Relaxed structures: KYIn2Cl6

One point defect at a time was put into KYIn2Cl6: Cl vacancy (site 1 of 2); Cl vacancy (site 2 of 2); In vacancy (site 2 of 2). The perfect cell has 30 atoms. Its lattice was held, and the atoms relaxed.

KYIn2Cl6 (R3), relaxed in r2SCAN:
{"group": "R3", "cell": {"a": 7.803, "c": 18.656}, "sites": [["Cl", "9b", 0.0288, 0.7531, 0.5964], ["Cl", "9b", 0.0874, 0.348, 0.0994], ["In", "3a", 0, 0, 0.2151], ["In", "3a", 0, 0, 0.7199], ["K", "3a", 0, 0, 0.9954], ["Y", "3a", 0, 0, 0.5047]]}

A neutral Cl vacancy (site 1 of 2) in KYIn2Cl6 (R3), 30-atom cell, spin-polarized, relaxed in r2SCAN:
29
Lattice="-7.8035 0 0 3.9017 -6.758 0 0 0 18.656" pbc="T T T"
K -7.768 -0.005 0.001
In 0.05 -4.473 1.026
Cl -4.538 -4.368 1.814
Cl -1.7 -1.772 1.946
Cl -5.336 -0.505 1.94
Y -3.93 -2.296 3.275
In 0.039 -0.108 4.074
Cl -6.103 -2.536 4.76
Cl -2.756 -3.968 5.009
Cl -3.008 -0.548 5.073
K -0.015 -4.644 6.054
In -3.234 -2.278 7.478
Cl 2.39 -5.318 7.844
Cl -1.828 -6.512 7.9
Y -3.911 -6.662 9.429
In -0.326 -3.938 9.689
Cl -3.03 -4.751 10.954
Cl -6.673 -1.698 11.038
Cl -2.03 -0.192 11.122
K -3.974 -2.198 12.372
In -0.183 -0.06 13.464
Cl 2.216 -4.049 14.31
Cl -1.525 -2.819 14.291
Cl -0.709 -6.687 14.386
Y 0 -4.502 15.652
In -3.9 -2.22 16.529
Cl 0.851 -2.593 17.314
Cl 1.243 -6.138 17.358
Cl -2.012 -4.694 17.381

A neutral Cl vacancy (site 1 of 2) in KYIn2Cl6 (R3), 30-atom cell, spin-polarized, relaxed in PBEsol:
29
Lattice="-7.65 0 0 3.825 -6.6251 0 0 0 18.9853" pbc="T T T"
K 0.002 -0.01 0.065
In 0.02 -4.41 0.914
Cl -4.558 -4.322 2.018
Cl -1.6 -1.869 2.051
Cl -5.176 -0.489 2.056
Y -3.809 -2.261 3.417
In -7.571 -0.082 4.052
Cl -5.867 -2.352 5.035
Cl -2.706 -3.971 5.125
Cl -2.784 -0.542 5.162
K 0.056 -4.544 6.149
In -3.299 -2.294 7.545
Cl -1.732 -6.36 8.121
Cl 2.408 -4.985 8.093
Y -3.837 -6.513 9.602
In -0.311 -3.936 9.781
Cl -2.915 -4.715 11.216
Cl -6.591 -1.701 11.203
Cl -2.069 -0.133 11.203
K -3.906 -2.143 12.577
In -0.153 -0.013 13.539
Cl -0.818 -6.538 14.63
Cl 2.161 -3.999 14.577
Cl -1.509 -2.709 14.583
Y -0.038 -4.414 15.932
In -3.856 -2.195 16.64
Cl 1.175 -6.082 17.595
Cl -2.044 -4.58 17.647
Cl 0.838 -2.554 17.603

A neutral Cl vacancy (site 2 of 2) in KYIn2Cl6 (R3), 30-atom cell, spin-polarized, relaxed in r2SCAN:
29
Lattice="-7.8035 0 0 3.9017 -6.758 0 0 0 18.656" pbc="T T T"
In -0.151 -4.434 0.921
Cl -1.849 -1.804 1.743
Cl -5.579 -0.745 1.931
Cl -4.696 -4.547 2.002
Y -3.947 -2.337 3.234
In 3.843 -6.741 4.106
Cl -2.432 -3.965 4.769
Cl -3.152 -0.419 4.886
Cl -5.84 -2.72 5.097
K 0.021 -4.768 6.651
In -3.726 -2.544 7.14
Cl 3.016 -5.525 7.448
Cl -0.407 -2.377 8.596
Cl -5.184 -0.18 8.891
Y -3.8 -6.717 9.492
Cl -3.105 -4.59 10.888
Cl 1.868 -6.73 11.02
In -0.062 -3.527 11.418
K -4.263 -1.882 11.794
In 0.038 -0.286 13.164
Cl -1.656 -2.842 14.034
Cl -0.628 -6.561 14.12
Cl 1.988 -3.651 14.063
Y -0.071 -4.414 15.536
In -4.021 -2.108 16.185
Cl 1.177 -6.071 17.171
Cl -2.127 -4.658 17.193
Cl 0.74 -2.561 17.258
K 3.826 -6.705 18.564

A neutral Cl vacancy (site 2 of 2) in KYIn2Cl6 (R3), 30-atom cell, spin-polarized, relaxed in PBEsol:
29
Lattice="-7.65 0 0 3.825 -6.6251 0 0 0 18.9853" pbc="T T T"
In -0.094 -4.362 0.788
Cl -1.703 -1.789 1.904
Cl -4.651 -4.415 2.047
Cl -5.38 -0.622 2.001
Y -3.848 -2.276 3.328
In -0.019 -0.046 4.069
Cl -2.427 -3.933 4.862
Cl -3.019 -0.405 4.998
Cl -5.776 -2.571 5.138
K 0.045 -4.63 6.771
In -3.631 -2.457 7.203
Cl 2.978 -5.369 7.693
Cl -0.619 -2.397 8.885
Cl -5.115 -0.378 9.113
Y -7.596 -0.018 9.705
Cl 1.777 -6.465 11.241
Cl -2.951 -4.628 11.193
In -0.057 -3.508 11.733
K -4.148 -1.872 11.975
In 0.057 -0.216 13.328
Cl -0.668 -6.416 14.343
Cl 1.933 -3.592 14.279
Cl -1.637 -2.761 14.279
Y -0.089 -4.315 15.785
In -3.942 -2.076 16.315
Cl 1.124 -5.99 17.411
Cl -2.12 -4.5 17.45
Cl 0.779 -2.496 17.495
K 3.755 -6.562 18.915

A neutral In vacancy (site 2 of 2) in KYIn2Cl6 (R3), 30-atom cell, spin-polarized, relaxed in r2SCAN:
29
Lattice="-7.8035 0 0 3.9017 -6.758 0 0 0 18.656" pbc="T T T"
In 0 -4.505 0.766
K 0 0 0.832
Cl -5.195 -4.029 1.714
Cl -1.717 -2.484 1.714
Cl -4.793 -0.245 1.714
Y -3.902 -2.253 3.289
Cl -2.983 -4.111 4.861
Cl -5.971 -2.119 4.861
Cl -2.751 -0.528 4.861
K 0 -4.505 5.726
In -3.902 -2.253 7.08
Cl -1.686 -6.112 7.998
Cl 2.234 -5.162 7.998
Cl -0.548 -2.242 7.998
Y 0 0 9.246
In 0 -4.505 9.997
Cl -3.205 -4.861 11.022
Cl -6.509 -1.552 11.022
Cl -1.992 -0.345 11.022
K -3.902 -2.253 12.385
In 0 0 13.168
Cl -0.48 -6.746 14.513
Cl 2.181 -3.8 14.513
Cl -1.701 -2.969 14.513
Y 0 -4.505 15.737
In -3.902 -2.253 16.663
Cl 1.39 -5.974 17.55
Cl -1.967 -4.974 17.55
Cl 0.577 -2.567 17.55

A neutral In vacancy (site 2 of 2) in KYIn2Cl6 (R3), 30-atom cell, spin-polarized, relaxed in PBEsol:
29
Lattice="-7.65 0 0 3.825 -6.6251 0 0 0 18.9853" pbc="T T T"
In 0 -4.417 0.741
K 0 0 0.732
Cl -5.114 -3.968 1.741
Cl -1.657 -2.445 1.741
Cl -4.704 -0.212 1.741
Y -3.825 -2.208 3.323
Cl -2.884 -4.036 4.878
Cl -5.878 -2.109 4.878
Cl -2.713 -0.48 4.878
K 0 -4.417 5.945
In -3.825 -2.208 7.082
Cl -1.624 -6.106 8.214
Cl 2.275 -4.978 8.214
Cl -0.651 -2.166 8.214
Y 0 0 9.498
In 0 -4.417 10.165
Cl -3.014 -4.783 11.259
Cl -6.46 -1.623 11.259
Cl -2 -0.219 11.259
K -3.825 -2.208 12.639
In 0 0 13.41
Cl -0.601 -6.609 14.803
Cl 2.199 -3.841 14.803
Cl -1.598 -2.8 14.803
Y 0 -4.417 16.035
In -3.825 -2.208 16.893
Cl 1.32 -5.937 17.815
Cl -1.977 -4.8 17.815
Cl 0.657 -2.513 17.815
